Crystal record: TaWCN (Cm)

This crystal was derived from TaNbCN (Cm; itself made from TaN by substitution) by replacing Nb by W.

Method
GPAW relaxed the cell in PBEsol, with GPAW's PBE PAW data sets, plane waves to 850 eV, Gaussian smearing of 0.1 eV. A copy was also relaxed with the machine-learned potential PET-OMAD-S.

Computing times, on virtual CPUs of a shared server
Method | k-points | One run
PBEsol (GPAW) | 15×15×10 | 3.3 min on 8 CPUs
r2SCAN (VASP) | 15×15×10 | not given
PET-OMAD-S | n/a | under 1 s on 1 CPU
One run is the wall time to compute the 4-atom cell from scratch, at fixed geometry with those k-points, plus any analysis of its bands, orbitals and charges, which differs between methods.

The density of states is a broadened average over interpolated bands, and can be 20% or more from the value at the Fermi level itself. The formation energy's elemental references include diamond-cubic C.

Properties
Method | Formation energy (eV/atom) | Volume per atom (Å³) | Bulk modulus (GPa) | Density of states at E_F (states/eV per atom)
PBEsol | −0.711 | 10.51 | n/a | 0.10
PET-OMAD-S | −0.702 | 10.52 | 345 | n/a

It has no band gap in PBEsol, and the states at the Fermi level are mainly W d and Ta d.

Stability
At 0 K, PET-OMAD-S finds no imaginary vibration in a supercell of 32 atoms.

Structure
The crystal is monoclinic (Cm). Its primitive cell in JSON:
{"lattice_angstrom": [[3.8038, -1.4591, -0.0135], [3.8038, 1.4591, -0.0135], [-3.3374, 0.0, 3.799]], "species": ["C", "N", "W", "Ta"], "fractional": [[0.4962, 0.4962, 0.833], [0.0028, 0.0028, 0.334], [0.7512, 0.7512, 0.7478], [0.2498, 0.2498, 0.2519]]}